Crystal record: Ga2Te5 (Cmc21)

The starting structure is a guess, made by putting other elements into another crystal's structure, and relaxing or resizing it with learned potentials.

VASP relaxed the cell in HSE06+D3, with PBE PAW potentials (Ga_d, Te_GW), a 450 eV cutoff, Gaussian smearing of 0.02 eV, 25% exact exchange screened at 0.2 1/Å, Pulay mixing, and energies, forces and stresses corrected to twice the k-points along each axis by r2SCAN's change. A copy was also relaxed with r2SCAN+D3(BJ) (our DFT code) and the machine-learned potential SevenNet-l3i5+D3(BJ).

Computing times, on virtual CPUs of a shared Intel Xeon server
Method | k-points | One run
HSE06+D3 (VASP) | 3×3×1 | not given
r2SCAN+D3(BJ) (our DFT code) | 6×6×2 | 2.4 min on 6 CPUs
HISS (our DFT code) | 5×5×2 | 4.5 min on 8 CPUs
SevenNet-l3i5+D3(BJ) | n/a | 1.3 s on 1 CPU
One run is the wall time to compute the 14-atom cell from scratch, at fixed geometry with those k-points, plus any analysis of its bands, orbitals and charges, which differs between methods. Semilocal runs correct the energies, forces and stresses of HSE06+D3 (VASP) and HISS (our DFT code) for a coarse k-mesh, and a single run's time leaves them out.

Spin-orbit coupling is left out of the properties listed below, though the crystal holds Te. HSE06+D3 (VASP): In tests on layered crystals, this functional mostly had a layer's own lattice within 1%, but put the layers 2 to 3% too far apart. The HSE06+D3 k-mesh is coarse, which can put its gap about 0.1 eV off.

The crystal is orthorhombic (Cmc21). Its primitive cell in extended XYZ format, in Å:
14
Lattice="-4.1491 0 0 -2.0745 8.0911 0 0 0 -13.6349" pbc="T T T"
Ga -4.149 0.048 -13.586
Ga -2.075 8.044 -6.769
Ga -4.149 6.256 -8.882
Ga -2.075 1.835 -2.065
Te -4.149 0.245 -2.631
Te -2.075 7.846 -9.448
Te -4.149 2.339 -5.824
Te -2.075 5.752 -12.641
Te -4.149 3.876 -9.856
Te -2.075 4.215 -3.038
Te -4.149 4.984 -1.033
Te -2.075 3.107 -7.851
Te -4.149 6.45 -6.202
Te -2.075 1.641 -13.02

At 0 K, rVV10 in our DFT code finds no imaginary vibration at the zone centre.

Property | HSE06+D3 | r2SCAN+D3(BJ) | SevenNet-l3i5+D3(BJ)
Band gap (eV) | 1.31 | 0.94 | n/a
Formation energy (eV/atom) | n/a | −0.281 | −0.222
Volume per atom (Å³) | 32.70 | 32.42 | 31.41
Bulk modulus (GPa) | n/a | n/a | 24

A sample of this composition has been made, with a cell that fits I4/m (quoted by Materials Cloud (n.d.)).